Monoclinic Au4PO4I from first principles

This crystal was modelled from Au4PO4Br (C2/m; itself made from Bi2O2Se by substitution) by replacing Br by I.

Method
We optimised the atoms and lattice with plane-wave PBEsol in VASP, keeping the symmetry.

Computing times, on virtual CPUs of a shared server
Method | k-points | One run
PBEsol (VASP) | 9×9×4 | 3.9 min on 2 CPUs
r2SCAN (VASP) | 9×9×4 | 2.9 min on 8 CPUs
One run is the wall time to compute the 10-atom cell from scratch, at fixed geometry with those k-points, plus any analysis of its bands, orbitals and charges, which differs between methods.

A machine-learned potential finds that this structure, once disturbed, distorts and gains at least 325 meV per atom. The density of states is a broadened average over interpolated bands, and can be 20% or more from the value at the Fermi level itself. The formation energy's elemental references include the I2 molecule and orthorhombic P.

Structure
The crystal is monoclinic, C2/m (No. 12), with a = 12.267 Å, b = 3.571 Å, c = 8.507 Å, β = 115.5°. Its sites are O 4i (0.3145, 0, 0.138), 4i (0.2635, 0, 0.636); P 2c (0, 0, 1/2); I 2a (0, 0, 0); Au 4i (0.6930, 0, 0.105), 4i (0.3653, 0, 0.469).

Properties
Method | Formation energy (eV/atom) | Volume per atom (Å³) | Density of states at E_F (states/eV per atom)
PBEsol | 0.153 | 16.82 | 0.49

It has no band gap in PBEsol, and the states at the Fermi level are mainly Au d and O p. The machine-learned potential SevenNet-l3i5 has no result, as it relaxes the crystal to another structure.

Stability
In PBEsol it is unstable against its elements.